AgAu3Cd4Sb4 (P-43m)

This crystal was built from AuCdSb (F-43m) by replacing 25% of the Au by Ag in an ordered pattern.

Method
PBE: plane-wave DFT (VASP), gave the structure
PET-OMAD-S: machine-learned potential, relaxed for itself

Computing times, on virtual CPUs of a shared server
Method | k-points | One run
PBE (VASP) | 5×5×5 | 2.1 min on 1 CPU
PET-OMAD-S | n/a | 1 s on 1 CPU
One run is the wall time to compute the 12-atom cell from scratch, at fixed geometry with those k-points, plus any analysis of its bands, orbitals and charges, which differs between methods.

A machine-learned potential finds that this structure, once disturbed, distorts and gains at least 6 meV per atom. The density of states is a broadened average over interpolated bands, and can be 20% or more from the value at the Fermi level itself. The orbitals' densities at the program's own Fermi level add up to more than the PBE density of states. Two such values in three are over 10% too low, and some by half. In a related crystal, the density of states within 0.4 eV of E_F still moved on a denser k-mesh. The k-mesh alone can make changes of about 3% in the density of states, so its trend here is hardly resolved.

Structure
The crystal is cubic (P-43m). Its primitive cell in extended XYZ format, in Å:
12
Lattice="0 4.7223 4.7223 -6.6784 0 0 0 -4.7223 4.7223" pbc="T T T"
Cd -3.334 0 4.715
Cd -0.005 2.354 2.361
Cd -3.334 0 0.008
Cd -0.005 -2.354 2.361
Sb -6.674 0 9.439
Sb -3.343 2.355 7.084
Sb -6.674 0 4.728
Sb -3.343 -2.355 7.084
Ag -5.009 0 7.084
Au -1.67 2.361 4.722
Au -5.009 0 2.361
Au -1.67 -2.361 4.722

Properties
Formation energy (eV/atom): PBE gives −0.084, PET-OMAD-S gives −0.076
Volume per atom (Å³): PBE gives 24.82, PET-OMAD-S gives 23.46
Bulk modulus (GPa): PET-OMAD-S gives 76
Density of states within 0.4 eV of E_F (states/eV per atom): PBE gives 0.35

It has no band gap in PBE.

Stability
At 0 K, PET-OMAD-S finds no imaginary vibration at the zone centre.